Relaxed structures: Y8Pd

Biaxial strain was applied to Y8Pd in the (0001) plane. Positive strain is tensile. The atoms and the rest of the lattice relaxed, so that the only stress is the imposed one.

Y8Pd (P-62m), relaxed in r2SCAN (VASP):
{"group": "P-62m", "cell": {"a": 9.208, "c": 3.742}, "sites": [["Pd", "1b", 0, 0, 0.5], ["Y", "2c", "1/3", "2/3", 0], ["Y", "3f", 0, 0.2439, 0], ["Y", "3g", 0, 0.607, 0.5]]}

Y8Pd (P-62m), -0.8% biaxial strain in the (0001) plane, relaxed in r2SCAN (VASP):
{"group": "P-62m", "cell": {"a": 9.134, "c": 3.766}, "sites": [["Pd", "1b", 0, 0, 0.5], ["Y", "2c", "1/3", "2/3", 0], ["Y", "3f", 0, 0.2442, 0], ["Y", "3g", 0, 0.6066, 0.5]]}

Y8Pd (P-62m), -0.8% biaxial strain in the (0001) plane, relaxed in PBEsol (GPAW):
{"group": "P-62m", "cell": {"a": 8.961, "c": 3.671}, "sites": [["Pd", "1b", 0, 0, 0.5], ["Y", "2c", "1/3", "2/3", 0], ["Y", "3f", 0, 0.2472, 0], ["Y", "3g", 0, 0.6107, 0.5]]}

Y8Pd (P-62m), -1.6% biaxial strain in the (0001) plane, relaxed in r2SCAN (VASP):
{"group": "P-62m", "cell": {"a": 9.06, "c": 3.789}, "sites": [["Pd", "1b", 0, 0, 0.5], ["Y", "2c", "1/3", "2/3", 0], ["Y", "3f", 0, 0.2444, 0], ["Y", "3g", 0, 0.6062, 0.5]]}

Y8Pd (P-62m), -1.6% biaxial strain in the (0001) plane, relaxed in PBEsol (GPAW):
{"group": "P-62m", "cell": {"a": 8.889, "c": 3.697}, "sites": [["Pd", "1b", 0, 0, 0.5], ["Y", "2c", "1/3", "2/3", 0], ["Y", "3f", 0, 0.2475, 0], ["Y", "3g", 0, 0.6104, 0.5]]}

Y8Pd (P-62m), -2.4% biaxial strain in the (0001) plane, relaxed in r2SCAN (VASP):
{"group": "P-62m", "cell": {"a": 8.987, "c": 3.814}, "sites": [["Pd", "1b", 0, 0, 0.5], ["Y", "2c", "1/3", "2/3", 0], ["Y", "3f", 0, 0.2444, 0], ["Y", "3g", 0, 0.6058, 0.5]]}

Y8Pd (P-62m), -2.4% biaxial strain in the (0001) plane, relaxed in PBEsol (GPAW):
{"group": "P-62m", "cell": {"a": 8.817, "c": 3.723}, "sites": [["Pd", "1b", 0, 0, 0.5], ["Y", "2c", "1/3", "2/3", 0], ["Y", "3f", 0, 0.2473, 0], ["Y", "3g", 0, 0.6098, 0.5]]}

Y8Pd (P-62m), -2.4% biaxial strain in the (0001) plane, other dimensions held, relaxed in r2SCAN (VASP):
{"group": "P-62m", "cell": {"a": 8.987, "c": 3.742}, "sites": [["Pd", "1b", 0, 0, 0.5], ["Y", "2c", "1/3", "2/3", 0], ["Y", "3f", 0, 0.2459, 0], ["Y", "3g", 0, 0.607, 0.5]]}

Y8Pd (P-62m), -2.4% biaxial strain in the (0001) plane, other dimensions held, relaxed in PBEsol (GPAW):
{"group": "P-62m", "cell": {"a": 8.817, "c": 3.647}, "sites": [["Pd", "1b", 0, 0, 0.5], ["Y", "2c", "1/3", "2/3", 0], ["Y", "3f", 0, 0.249, 0], ["Y", "3g", 0, 0.6108, 0.5]]}
